Relaxed structures: ZrB2

In ZrB2, a fraction x of the B atoms was replaced by Al. Every composition used one cell of 12 atoms with 8 of these sites, and the atoms and the lattice relaxed.

Zr4AlB7 (P-6m2), relaxed in PBEsol (our DFT code):
{"group": "P-6m2", "cell": {"a": 6.559, "c": 3.54}, "sites": [["Al", "1b", 0, 0, 0.5], ["B", "1f", "2/3", "1/3", 0.5], ["B", "3k", 0.0054, 0.5027, 0.5], ["B", "3k", 0.18, 0.3599, 0.5], ["Zr", "1c", "1/3", "2/3", 0], ["Zr", "3j", 0.3492, 0.1746, 0]]}

Zr4AlB7 (P-6m2), relaxed in r2SCAN+D3(BJ)-ATM (our DFT code):
{"group": "P-6m2", "cell": {"a": 6.569, "c": 3.573}, "sites": [["Al", "1b", 0, 0, 0.5], ["B", "1f", "2/3", "1/3", 0.5], ["B", "3k", 0.0065, 0.5032, 0.5], ["B", "3k", 0.1797, 0.3594, 0.5], ["Zr", "1c", "1/3", "2/3", 0], ["Zr", "3j", 0.3485, 0.1743, 0]]}

Zr4AlB7 (P-6m2), relaxed in HSE06 (our DFT code):
{"group": "P-6m2", "cell": {"a": 6.565, "c": 3.562}, "sites": [["Al", "1b", 0, 0, 0.5], ["B", "1f", "2/3", "1/3", 0.5], ["B", "3k", 0.0062, 0.5031, 0.5], ["B", "3k", 0.1796, 0.3593, 0.5], ["Zr", "1c", "1/3", "2/3", 0], ["Zr", "3j", 0.3487, 0.1744, 0]]}

Zr4Al5B3 (P-6m2), relaxed in PBEsol (our DFT code):
{"group": "P-6m2", "cell": {"a": 7.577, "c": 3.603}, "sites": [["Al", "1d", "1/3", "2/3", 0.5], ["Al", "1f", "2/3", "1/3", 0.5], ["Al", "3k", 0.3092, 0.1546, 0.5], ["B", "3k", 0.1693, 0.3385, 0.5], ["Zr", "1a", 0, 0, 0], ["Zr", "3j", 0.0134, 0.5067, 0]]}

Zr4Al5B3 (P-6m2), relaxed in LDA (Quantum ESPRESSO):
{"group": "P-6m2", "cell": {"a": 7.502, "c": 3.576}, "sites": [["Al", "1b", 0, 0, 0.5], ["Al", "1f", "2/3", "1/3", 0.5], ["Al", "3k", 0.1787, 0.3574, 0.5], ["B", "3k", 0.5025, 0.005, 0.5], ["Zr", "1c", "1/3", "2/3", 0], ["Zr", "3j", 0.3465, 0.1732, 0]]}

Zr4Al5B3 (P-6m2), relaxed in r2SCAN+D3(BJ)-ATM (our DFT code):
{"group": "P-6m2", "cell": {"a": 7.57, "c": 3.641}, "sites": [["Al", "1d", "1/3", "2/3", 0.5], ["Al", "1f", "2/3", "1/3", 0.5], ["Al", "3k", 0.1545, 0.3089, 0.5], ["B", "3k", 0.3381, 0.1691, 0.5], ["Zr", "1a", 0, 0, 0], ["Zr", "3j", 0.5061, 0.0121, 0]]}

Zr4Al5B3 (P-6m2), relaxed in TM (VASP):
{"group": "P-6m2", "cell": {"a": 7.573, "c": 3.62}, "sites": [["Al", "1b", 0, 0, 0.5], ["Al", "1d", "1/3", "2/3", 0.5], ["Al", "3k", 0.3574, 0.1787, 0.5], ["B", "3k", 0.005, 0.5025, 0.5], ["Zr", "1e", "2/3", "1/3", 0], ["Zr", "3j", 0.1732, 0.3463, 0]]}

Zr4Al5B3 (P-6m2), relaxed in HSE06 (our DFT code):
{"group": "P-6m2", "cell": {"a": 7.566, "c": 3.65}, "sites": [["Al", "1b", 0, 0, 0.5], ["Al", "1d", "1/3", "2/3", 0.5], ["Al", "3k", 0.3574, 0.1787, 0.5], ["B", "3k", 0.0046, 0.5023, 0.5], ["Zr", "1e", "2/3", "1/3", 0], ["Zr", "3j", 0.1731, 0.3462, 0]]}

Zr4Al5B3 (P-6m2), relaxed in HSE12s (our DFT code):
{"group": "P-6m2", "cell": {"a": 7.559, "c": 3.65}, "sites": [["Al", "1d", "1/3", "2/3", 0.5], ["Al", "1f", "2/3", "1/3", 0.5], ["Al", "3k", 0.1547, 0.3094, 0.5], ["B", "3k", 0.3378, 0.1689, 0.5], ["Zr", "1a", 0, 0, 0], ["Zr", "3j", 0.5064, 0.0129, 0]]}

Zr4Al7B (P-6m2), unstable to distortion according to a learned potential, relaxed in PBEsol (our DFT code):
{"group": "P-6m2", "cell": {"a": 8.352, "c": 3.354}, "sites": [["Al", "1b", 0, 0, 0.5], ["Al", "3k", 0.1692, 0.3384, 0.5], ["Al", "3k", 0.5125, 0.0251, 0.5], ["B", "1f", "2/3", "1/3", 0.5], ["Zr", "1c", "1/3", "2/3", 0], ["Zr", "3j", 0.3559, 0.178, 0]]}

Zr4Al7B (P-6m2), unstable to distortion according to a learned potential, relaxed in r2SCAN+D3(BJ)-ATM (our DFT code):
{"group": "P-6m2", "cell": {"a": 8.334, "c": 3.389}, "sites": [["Al", "1b", 0, 0, 0.5], ["Al", "3k", 0.0254, 0.5127, 0.5], ["Al", "3k", 0.3384, 0.1692, 0.5], ["B", "1d", "1/3", "2/3", 0.5], ["Zr", "1e", "2/3", "1/3", 0], ["Zr", "3j", 0.1763, 0.3527, 0]]}

Zr4Al7B (P-6m2), unstable to distortion according to a learned potential, relaxed in HSE06 (our DFT code):
{"group": "P-6m2", "cell": {"a": 8.337, "c": 3.407}, "sites": [["Al", "1b", 0, 0, 0.5], ["Al", "3k", 0.1693, 0.3387, 0.5], ["Al", "3k", 0.5128, 0.0256, 0.5], ["B", "1f", "2/3", "1/3", 0.5], ["Zr", "1c", "1/3", "2/3", 0], ["Zr", "3j", 0.3545, 0.1772, 0]]}

ZrAl2 (P6/mmm), relaxed in r2SCAN+D3(BJ)-ATM (our DFT code):
{"group": "P6/mmm", "cell": {"a": 4.393, "c": 3.186}, "sites": [["Al", "2d", "1/3", "2/3", 0.5], ["Zr", "1a", 0, 0, 0]]}

ZrAl2 (P6/mmm), relaxed in TM (VASP):
{"group": "P6/mmm", "cell": {"a": 4.396, "c": 3.175}, "sites": [["Al", "2d", "1/3", "2/3", 0.5], ["Zr", "1a", 0, 0, 0]]}

ZrAl2 (P6/mmm), relaxed in HSE12s (our DFT code):
{"group": "P6/mmm", "cell": {"a": 4.398, "c": 3.199}, "sites": [["Al", "2d", "1/3", "2/3", 0.5], ["Zr", "1a", 0, 0, 0]]}
